Relaxed structures: LiZrPdAl

In LiZrPdAl, every Zr atom was replaced by Ti or Hf. Each began in the structure of LiZrPdAl, and the atoms and the lattice relaxed within its symmetry.

LiZrPdAl (F-43m), relaxed in WC (ABINIT):
{"group": "F-43m", "cell": {"a": 6.31}, "sites": [["Al", "4d", 0.25, 0.25, 0.75], ["Li", "4a", 0, 0, 0], ["Pd", "4b", 0, 0, 0.5], ["Zr", "4c", 0.25, 0.25, 0.25]]}

LiZrPdAl (F-43m), relaxed in MS2 (GPAW):
{"group": "F-43m", "cell": {"a": 6.325}, "sites": [["Al", "4d", 0.25, 0.25, 0.75], ["Li", "4a", 0, 0, 0], ["Pd", "4b", 0, 0, 0.5], ["Zr", "4c", 0.25, 0.25, 0.25]]}

LiZrPdAl (F-43m), relaxed in vdW-DF-cx (SIESTA):
{"group": "F-43m", "cell": {"a": 6.337}, "sites": [["Al", "4d", 0.25, 0.25, 0.75], ["Li", "4a", 0, 0, 0], ["Pd", "4b", 0, 0, 0.5], ["Zr", "4c", 0.25, 0.25, 0.25]]}

LiTiPdAl (F-43m), relaxed in WC (ABINIT):
{"group": "F-43m", "cell": {"a": 6.101}, "sites": [["Al", "4d", 0.25, 0.25, 0.75], ["Li", "4a", 0, 0, 0], ["Pd", "4b", 0, 0, 0.5], ["Ti", "4c", 0.25, 0.25, 0.25]]}

LiTiPdAl (F-43m), relaxed in vdW-DF-cx (SIESTA):
{"group": "F-43m", "cell": {"a": 6.128}, "sites": [["Al", "4d", 0.25, 0.25, 0.75], ["Li", "4a", 0, 0, 0], ["Pd", "4b", 0, 0, 0.5], ["Ti", "4c", 0.25, 0.25, 0.25]]}

LiHfPdAl (F-43m), relaxed in PBEsol (Quantum ESPRESSO) (doubtful: two programs disagree under PBEsol):
{"group": "F-43m", "cell": {"a": 6.272}, "sites": [["Al", "4d", 0.25, 0.25, 0.75], ["Hf", "4c", 0.25, 0.25, 0.25], ["Li", "4a", 0, 0, 0], ["Pd", "4b", 0, 0, 0.5]]}

LiHfPdAl (F-43m), relaxed in WC (ABINIT):
{"group": "F-43m", "cell": {"a": 6.273}, "sites": [["Al", "4d", 0.25, 0.25, 0.75], ["Hf", "4c", 0.25, 0.25, 0.25], ["Li", "4a", 0, 0, 0], ["Pd", "4b", 0, 0, 0.5]]}

LiHfPdAl (F-43m), relaxed in MS2 (GPAW):
{"group": "F-43m", "cell": {"a": 6.277}, "sites": [["Al", "4d", 0.25, 0.25, 0.75], ["Hf", "4c", 0.25, 0.25, 0.25], ["Li", "4a", 0, 0, 0], ["Pd", "4b", 0, 0, 0.5]]}

LiHfPdAl (F-43m), relaxed in vdW-DF-cx (SIESTA):
{"group": "F-43m", "cell": {"a": 6.299}, "sites": [["Al", "4d", 0.25, 0.25, 0.75], ["Hf", "4c", 0.25, 0.25, 0.25], ["Li", "4a", 0, 0, 0], ["Pd", "4b", 0, 0, 0.5]]}

LiTiPdAl (F-43m), held on the lattice of LiZrPdAl, relaxed in r2SCAN (VASP):
{"group": "F-43m", "cell": {"a": 6.337}, "sites": [["Al", "4d", 0.25, 0.25, 0.75], ["Li", "4a", 0, 0, 0], ["Pd", "4b", 0, 0, 0.5], ["Ti", "4c", 0.25, 0.25, 0.25]]}

LiTiPdAl (F-43m), held on the lattice of LiZrPdAl, relaxed in PBEsol (Quantum ESPRESSO):
{"group": "F-43m", "cell": {"a": 6.297}, "sites": [["Al", "4d", 0.25, 0.25, 0.75], ["Li", "4a", 0, 0, 0], ["Pd", "4b", 0, 0, 0.5], ["Ti", "4c", 0.25, 0.25, 0.25]]}

LiTiPdAl (F-43m), held on the lattice of LiZrPdAl, relaxed in WC (ABINIT):
{"group": "F-43m", "cell": {"a": 6.31}, "sites": [["Al", "4d", 0.25, 0.25, 0.75], ["Li", "4a", 0, 0, 0], ["Pd", "4b", 0, 0, 0.5], ["Ti", "4c", 0.25, 0.25, 0.25]]}

LiTiPdAl (F-43m), held on the lattice of LiZrPdAl, relaxed in MS2 (GPAW):
{"group": "F-43m", "cell": {"a": 6.325}, "sites": [["Al", "4d", 0.25, 0.25, 0.75], ["Li", "4a", 0, 0, 0], ["Pd", "4b", 0, 0, 0.5], ["Ti", "4c", 0.25, 0.25, 0.25]]}

LiTiPdAl (F-43m), held on the lattice of LiZrPdAl, relaxed in vdW-DF-cx (SIESTA):
{"group": "F-43m", "cell": {"a": 6.337}, "sites": [["Al", "4d", 0.25, 0.25, 0.75], ["Li", "4a", 0, 0, 0], ["Pd", "4b", 0, 0, 0.5], ["Ti", "4c", 0.25, 0.25, 0.25]]}
